Pb2ZrRuO6 (P4/mmm)

This crystal was modelled from Pb2ZrTiO6 (P4/mmm; itself made from PbTiO3 by substitution) by replacing Ti by Ru.

Structure relaxed by PBE in a DFT program. Relaxed separately: the machine-learned potential MACE-MPA-0.

Computing times, on virtual CPUs of a shared Intel Xeon (Granite Rapids) server
Method | k-points | One run
PBE | 8×8×4 | 2.5 min on 1 CPU
HSE06 | 5×5×2 | 3 min on 2 CPUs
MACE-MPA-0 | n/a | under 1 s on 1 CPU
One run is the wall time to compute the 10-atom cell from scratch, at fixed geometry with those k-points, plus any analysis of its bands, orbitals and charges, which differs between methods.

A machine-learned potential finds that this structure, once disturbed, distorts and gains at least 39 meV per atom. The density of states is a broadened average over interpolated bands, and can be 20% or more from the value at the Fermi level itself. Bulk Pb2ZrRuO6 was computed with parallel spins. At its relaxed geometry under PBE, the lower of two antiparallel starts ends within 15 meV per magnetic atom, so the true order is left open.

{"space_group": "P4/mmm (No. 123)", "abc_angstrom": [4.098, 4.098, 8.165], "angles": [90, 90, 90], "sites": [["O", "2f", 0, 0.5, 0], ["O", "2h", 0.5, 0.5, 0.2418], ["O", "2e", 0, 0.5, 0.5], ["Ru", "1c", 0.5, 0.5, 0], ["Zr", "1d", 0.5, 0.5, 0.5], ["Pb", "2g", 0, 0, 0.2397]]}

Property | Method and value
Formation energy (eV/atom) | PBE gives −1.651, MACE-MPA-0 gives −1.799
Spin moment per atom (μB) | PBE gives 0.21
Volume per atom (Å³) | PBE gives 13.71, MACE-MPA-0 gives 13.98
Density of states at E_F (states/eV per atom) | PBE gives 0.32
Highest phonon at Γ (cm⁻¹) | PBE gives 696, MACE-MPA-0 gives 694

It has no band gap in PBE, and the states at the Fermi level are mainly Ru d and O p.

At 0 K, PBE finds it unstable, with imaginary vibration at the zone centre (down to 108i cm⁻¹).